Computed properties of Sc2Cu2Al (Immm)

This crystal was derived from Sc2Co2Al (Immm) by replacing Co by Cu.

r2SCAN: meta-GGA DFT, gave the structure
HSE06: hybrid DFT, relaxed for itself
PBEsol: plane-wave DFT, relaxed for itself
PET-OMat-S: machine-learned potential, relaxed for itself

Computing times, on virtual CPUs of a shared AMD EPYC server
Method | k-points | One run
r2SCAN | 12×12×12 | 2.3 min on 1 CPU
PBEsol | 12×12×12 | 80 s on 1 CPU
r2SCAN (second run) | 12×12×12 | 98 s on 1 CPU
HSE06 | 10×10×10 | 2 min on 8 CPUs
PET-OMat-S | n/a | under 1 s on 1 CPU
One run is the wall time to compute the 5-atom cell from scratch, at fixed geometry with those k-points, plus any analysis of its bands, orbitals and charges, which differs between methods.

HSE06 tends to make a metal's bands too wide and its moments too large, so a GGA is often nearer to measurement. The density of states is a broadened average over interpolated bands, and can be 20% or more from the value at the Fermi level itself.

The crystal is orthorhombic (Immm). Its primitive cell in POSCAR format:
Sc2Cu2Al
1.0
-2.0542 2.6151 3.9843
2.0542 -2.6151 3.9843
2.0542 2.6151 -3.9843
Al Sc Cu
1 2 2
Direct
0 0.5 0.5
0.2982 0.2982 0
0.7018 0.7018 0
0.2704 0 0.2704
0.7296 0 0.7296

Property | Method and value
Formation energy (eV/atom) | r2SCAN gives −0.384, HSE06 gives −0.358, PBEsol gives −0.356, PET-OMat-S gives −0.367
Volume per atom (Å³) | r2SCAN gives 17.12, HSE06 gives 17.45, PBEsol gives 16.75, PET-OMat-S gives 17.28
Bulk modulus (GPa) | r2SCAN gives 98, PBEsol gives 98, PET-OMat-S gives 91
Density of states at E_F (states/eV per atom) | r2SCAN gives 0.81, HSE06 gives 0.60, PBEsol gives 0.87
Shear modulus (GPa) | r2SCAN gives 33, PBEsol gives 32, PET-OMat-S gives 32
Debye temperature from elasticity (K) | r2SCAN gives 341, PBEsol gives 336, PET-OMat-S gives 339
Highest phonon at Γ (cm⁻¹) | PBEsol gives 334, PET-OMat-S gives 321

It has no band gap in r2SCAN, and the states at the Fermi level are mainly Sc d. It has none in HSE06 either.

At 0 K, PBEsol finds no imaginary vibration at the zone centre.